Orthorhombic HfZr5Au2Ag from first principles

The starting structure is that of Zr2Au (I4/mmm), with 1/6 of the Zr replaced by Hf and 1/3 of the Au replaced by Ag in one ordered arrangement.

Method
VASP relaxed the cell in r2SCAN, with PBE PAW potentials (Zr_sv, Ag, Hf_pv, Au), a 450 eV cutoff, Gaussian smearing of 0.1 eV. A copy was also relaxed with PBEsol (VASP) and the machine-learned potential SevenNet-0.

Computing times, on virtual CPUs of a shared Intel Xeon server
Method | k-points | One run
r2SCAN (VASP) | 7×7×7 | 2.5 min on 8 CPUs
PBEsol (VASP) | 7×7×7 | 5.9 min on 1 CPU
SevenNet-0 | n/a | under 1 s on 1 CPU
One run is the wall time to compute the 9-atom cell from scratch, at fixed geometry with those k-points, plus any analysis of its bands, orbitals and charges, which differs between methods.

The density of states is a broadened average over interpolated bands, and can be 20% or more from the value at the Fermi level itself.

Structure
{"space_group": "Fmm2 (No. 42)", "abc_angstrom": [4.63, 13.861, 11.79], "angles": [90, 90, 90], "sites": [["Zr", "8c", 0, 0.1666, 0.492], ["Zr", "8c", 0, 0.1675, 0.1719], ["Zr", "4a", 0, 0, 0.6697], ["Ag", "4a", 0, 0, 0.3346], ["Hf", "4a", 0, 0, 0.9956], ["Au", "8c", 0, 0.3385, 0.3362]]}

Stability
At 0 K, SevenNet-0 finds no imaginary vibration in a supercell of 72 atoms.

Properties
Method | Formation energy (eV/atom) | Volume per atom (Å³) | Bulk modulus (GPa) | Density of states at E_F (states/eV per atom)
r2SCAN | −0.353 | 21.02 | n/a | 0.48
PBEsol | −0.338 | 20.39 | n/a | 0.58
SevenNet-0 | −0.322 | 21.19 | 113 | n/a

It has no band gap in r2SCAN.